Relaxed structures: Ca3SiO

In Ca3SiO, every Ca atom was replaced by Mg or Sr. Each began in the structure of Ca3SiO, and the atoms and the lattice relaxed within its symmetry.

Ca3SiO (Pm-3m), relaxed in LDA (GPAW):
{"group": "Pm-3m", "cell": {"a": 4.609}, "sites": [["Ca", "3c", 0, 0.5, 0.5], ["O", "1b", 0.5, 0.5, 0.5], ["Si", "1a", 0, 0, 0]]}

Ca3SiO (Pm-3m), relaxed in SCAN (VASP):
{"group": "Pm-3m", "cell": {"a": 4.695}, "sites": [["Ca", "3c", 0, 0.5, 0.5], ["O", "1b", 0.5, 0.5, 0.5], ["Si", "1a", 0, 0, 0]]}

Ca3SiO (Pm-3m), relaxed in vdW-DF-C09 (SIESTA):
{"group": "Pm-3m", "cell": {"a": 4.662}, "sites": [["Ca", "3c", 0, 0.5, 0.5], ["O", "1b", 0.5, 0.5, 0.5], ["Si", "1a", 0, 0, 0]]}

Mg3SiO (Pm-3m), relaxed in r2SCAN (VASP):
{"group": "Pm-3m", "cell": {"a": 4.174}, "sites": [["Mg", "3c", 0, 0.5, 0.5], ["O", "1b", 0.5, 0.5, 0.5], ["Si", "1a", 0, 0, 0]]}

Mg3SiO (Pm-3m), relaxed in PBEsol (VASP):
{"group": "Pm-3m", "cell": {"a": 4.185}, "sites": [["Mg", "3c", 0, 0.5, 0.5], ["O", "1b", 0.5, 0.5, 0.5], ["Si", "1a", 0, 0, 0]]}

Mg3SiO (Pm-3m), relaxed in LDA (GPAW):
{"group": "Pm-3m", "cell": {"a": 4.141}, "sites": [["Mg", "3c", 0, 0.5, 0.5], ["O", "1b", 0.5, 0.5, 0.5], ["Si", "1a", 0, 0, 0]]}

Mg3SiO (Pm-3m), relaxed in SCAN (VASP):
{"group": "Pm-3m", "cell": {"a": 4.165}, "sites": [["Mg", "3c", 0, 0.5, 0.5], ["O", "1b", 0.5, 0.5, 0.5], ["Si", "1a", 0, 0, 0]]}

Mg3SiO (Pm-3m), relaxed in vdW-DF-C09 (SIESTA):
{"group": "Pm-3m", "cell": {"a": 4.225}, "sites": [["Mg", "3c", 0, 0.5, 0.5], ["O", "1b", 0.5, 0.5, 0.5], ["Si", "1a", 0, 0, 0]]}

Sr3SiO (Pm-3m), unstable to distortion according to a learned potential, relaxed in PBEsol (VASP):
{"group": "Pm-3m", "cell": {"a": 4.995}, "sites": [["O", "1b", 0.5, 0.5, 0.5], ["Si", "1a", 0, 0, 0], ["Sr", "3c", 0, 0.5, 0.5]]}

Sr3SiO (Pm-3m), unstable to distortion according to a learned potential, relaxed in SCAN (VASP):
{"group": "Pm-3m", "cell": {"a": 5.032}, "sites": [["O", "1b", 0.5, 0.5, 0.5], ["Si", "1a", 0, 0, 0], ["Sr", "3c", 0, 0.5, 0.5]]}

Sr3SiO (Pm-3m), unstable to distortion according to a learned potential, relaxed in vdW-DF-C09 (SIESTA):
{"group": "Pm-3m", "cell": {"a": 4.991}, "sites": [["O", "1b", 0.5, 0.5, 0.5], ["Si", "1a", 0, 0, 0], ["Sr", "3c", 0, 0.5, 0.5]]}

Sr3SiO (Pm-3m), held on the lattice of Ca3SiO, relaxed in r2SCAN (VASP):
{"group": "Pm-3m", "cell": {"a": 4.707}, "sites": [["O", "1b", 0.5, 0.5, 0.5], ["Si", "1a", 0, 0, 0], ["Sr", "3c", 0, 0.5, 0.5]]}

Sr3SiO (Pm-3m), held on the lattice of Ca3SiO, relaxed in PBEsol (VASP):
{"group": "Pm-3m", "cell": {"a": 4.664}, "sites": [["O", "1b", 0.5, 0.5, 0.5], ["Si", "1a", 0, 0, 0], ["Sr", "3c", 0, 0.5, 0.5]]}

Sr3SiO (Pm-3m), held on the lattice of Ca3SiO, relaxed in LDA (GPAW):
{"group": "Pm-3m", "cell": {"a": 4.608}, "sites": [["O", "1b", 0.5, 0.5, 0.5], ["Si", "1a", 0, 0, 0], ["Sr", "3c", 0, 0.5, 0.5]]}

Sr3SiO (Pm-3m), held on the lattice of Ca3SiO, relaxed in SCAN (VASP):
{"group": "Pm-3m", "cell": {"a": 4.695}, "sites": [["O", "1b", 0.5, 0.5, 0.5], ["Si", "1a", 0, 0, 0], ["Sr", "3c", 0, 0.5, 0.5]]}

Sr3SiO (Pm-3m), held on the lattice of Ca3SiO, relaxed in vdW-DF-C09 (SIESTA):
{"group": "Pm-3m", "cell": {"a": 4.662}, "sites": [["O", "1b", 0.5, 0.5, 0.5], ["Si", "1a", 0, 0, 0], ["Sr", "3c", 0, 0.5, 0.5]]}
